Crystal record: Cu5Al (C2/m)

The starting structure is that of Cu (Fm-3m), with 1/6 of the Cu replaced by Al in one ordered arrangement.

We optimised the atoms and lattice with plane-wave PBE in VASP, keeping the symmetry.

Computing times, on virtual CPUs of a shared server
Method | k-points | One run
PBE (VASP) | 13×8×13 | 3.8 min on 4 CPUs
One run is the wall time to compute the 6-atom cell from scratch, at fixed geometry with those k-points, plus any analysis of its bands, orbitals and charges, which differs between methods.

The density of states is a broadened average over interpolated bands, and can be 20% or more from the value at the Fermi level itself.

Property | PBE
Formation energy (eV/atom) | −0.091
Volume per atom (Å³) | 12.44
Density of states at E_F (states/eV per atom) | 0.29

It has no band gap in PBE, and the states at the Fermi level are mainly Cu d and Cu p. The machine-learned potential PET-MAD-S 1.6 has no result, as it relaxes the parent to another structure.

The crystal is monoclinic (C2/m). Its primitive cell in extended XYZ format, in Å:
6
Lattice="0 2.7023 0 -1.5716 0 4.0849 5.2278 -1.3511 3.9886" pbc="T T T"
Al -0.786 0 2.042
Cu 0.191 0 5.411
Cu 0.962 1.351 3.371
Cu 3.465 1.351 2.663
Cu 2.694 0 4.702
Cu 0 1.351 0